Relaxed structures: MgS

In MgS, every Mg atom was replaced by Cu or Zn. Each began in the structure of MgS, and the atoms and the lattice relaxed within its symmetry.

CuS (P63mc), relaxed in PBEsol (GPAW):
{"group": "P6_3mc", "cell": {"a": 3.553, "c": 6.207}, "sites": [["Cu", "2b", "1/3", "2/3", 0.5087], ["S", "2b", "1/3", "2/3", 0.8663]]}
